Relaxed structures: MoSiC2

The amount of Ta in MoSiC2 was varied, by putting it in place of one Mo atom in cells of 72, 32 and 16 atoms. In each cell the atoms and the lattice relaxed.

Ta substituting for Mo in MoSiC2 (P63mc), 5.56% Ta, relaxed in PBE (doubtful: the cells may differ in a second way, such as a distortion that only some of them made, so their differences needn't come from the stated change):
{"group": "P3m1", "cell": {"a": 9.358, "c": 11.172}, "sites": [["C", "1a", 0, 0, 0.7399], ["C", "1b", "1/3", "2/3", 0.7406], ["C", "1c", "2/3", "1/3", 0.74], ["C", "3d", 0.1056, 0.2112, 0.5143], ["C", "3d", 0.1111, 0.5555, 0.0142], ["C", "3d", 0.1151, 0.2302, 0.0153], ["C", "3d", 0.1219, 0.561, 0.5144], ["C", "3d", 0.2223, 0.1112, 0.2399], ["C", "3d", 0.2225, 0.445, 0.2405], ["C", "3d", 0.4474, 0.2237, 0.0154], ["C", "3d", 0.4544, 0.2272, 0.5145], ["C", "3d", 0.5555, 0.1109, 0.2407], ["C", "6e", 0.0003, 0.3335, 0.7395], ["Mo", "1b", "1/3", "2/3", 0.9311], ["Mo", "1c", "2/3", "1/3", 0.9318], ["Mo", "3d", 0.2179, 0.4359, 0.4315], ["Mo", "3d", 0.2308, 0.1154, 0.4314], ["Mo", "3d", 0.5516, 0.1032, 0.4319], ["Mo", "6e", 0.3343, 0.0016, 0.9319], ["Si", "3d", 0.111, 0.222, 0.6887], ["Si", "3d", 0.1111, 0.5556, 0.1894], ["Si", "3d", 0.1114, 0.2228, 0.1902], ["Si", "3d", 0.1118, 0.5559, 0.6895], ["Si", "3d", 0.4449, 0.2225, 0.1901], ["Si", "3d", 0.4452, 0.2226, 0.6896], ["Ta", "1a", 0, 0, 0.9316]]}

Ta substituting for Mo in MoSiC2 (P63mc), 12.5% Ta, relaxed in PBE:
{"group": "P3m1", "cell": {"a": 6.249, "c": 11.181}, "sites": [["C", "1a", 0, 0, 0.7395], ["C", "1b", "1/3", "2/3", 0.2404], ["C", "1c", "2/3", "1/3", 0.0174], ["C", "1c", "2/3", "1/3", 0.5142], ["C", "3d", 0.0005, 0.5002, 0.7397], ["C", "3d", 0.1667, 0.3334, 0.5146], ["C", "3d", 0.1737, 0.3474, 0.0142], ["C", "3d", 0.3326, 0.1663, 0.2399], ["Mo", "1b", "1/3", "2/3", 0.4316], ["Mo", "3d", 0.333, 0.1665, 0.4316], ["Mo", "3d", 0.503, 0.006, 0.9322], ["Si", "1c", "2/3", "1/3", 0.191], ["Si", "1c", "2/3", "1/3", 0.6897], ["Si", "3d", 0.1671, 0.3341, 0.1898], ["Si", "3d", 0.1671, 0.3342, 0.689], ["Ta", "1a", 0, 0, 0.9314]]}

Ta substituting for Mo in MoSiC2 (P63mc), 25% Ta, relaxed in PBE:
16
Lattice="-1.5686 2.7169 0 -1.5686 -2.7169 0 0 0 22.3483" pbc="T T T"
C 0 0 0.155
Si 0 0 2.111
C -1.569 -0.906 2.673
Mo -1.569 -0.906 4.812
C 0 0 5.73
Si 0 0 7.672
C -1.569 0.906 8.244
Ta -1.569 0.906 10.42
C 0 0 11.364
Si 0 0 13.316
C -1.569 -0.906 13.874
Mo -1.569 -0.906 16.014
C 0 0 16.934
Si 0 0 18.887
C -1.569 0.906 19.452
Mo -1.569 0.906 21.587
